Crystal record: Sn2GeS3 (C2/c)

Sn2GeS3 was modelled from Sn2GeSe3 (Immm) by rearranging the Ge and Sn atoms into a pattern of space group C2/c, then replacing Se by S.

Method
r2SCAN: meta-GGA DFT (VASP), gave the structure
PBEsol: plane-wave DFT (GPAW), relaxed for itself
SevenNet-0: machine-learned potential, relaxed for itself
TASK: meta-GGA DFT (GPAW), at the r2SCAN geometry

Computing times, on virtual CPUs of a shared AMD EPYC server
Method | k-points | One run
r2SCAN (VASP) | 4×4×4 | not given
r2SCAN (GPAW) | 4×4×4 | 17 min on 8 CPUs
PBEsol (GPAW) | 4×4×4 | 4 min on 6 CPUs
mBJ (VASP) | 4×4×4 | not given
TASK (GPAW) | 4×4×4 | 3.7 min on 6 CPUs
SevenNet-0 | n/a | under 1 s on 1 CPU
One run is the wall time to compute the 12-atom cell from scratch, at fixed geometry with those k-points, plus any analysis of its bands, orbitals and charges, which differs between methods.

A machine-learned potential finds that this structure, once disturbed, distorts and gains at least 35 meV per atom. The formation energy's elemental references include the S8 molecule. TASK is a meta-GGA for band gaps, whose exchange depends strongly on the kinetic energy density, with LDA correlation.

Structure
data_Sn2GeS3
_symmetry_space_group_name_H-M 'C2/c'
_symmetry_Int_Tables_number 15
_cell_length_a 7.077
_cell_length_b 11.956
_cell_length_c 6.933
_cell_angle_alpha 90
_cell_angle_beta 108.52
_cell_angle_gamma 90
loop_
_atom_site_label
_atom_site_fract_x
_atom_site_fract_y
_atom_site_fract_z
Ge1 0 0.0714 0.75
Sn1 0 0.5909 0.25
S1 0.2234 0.077 0.4835
S2 0.25 0.25 0
Sn2 0 0.2446 0.25

Sn has 6 S at 2.74 to 3.08 Å; Ge has 6 S at 2.58 to 2.96 Å.

Stability
At 0 K, SevenNet-0 finds it unstable, with imaginary vibration at the zone centre (down to 110i cm⁻¹).

Properties
Property | r2SCAN | PBEsol | SevenNet-0 | TASK
Band gap (eV) | 0.00 | 0.00 | n/a | 0.16
Formation energy (eV/atom) | −0.303 | −0.396 | −0.329 | n/a
Volume per atom (Å³) | 23.18 | 22.11 | 24.71 | n/a

It has no band gap in r2SCAN.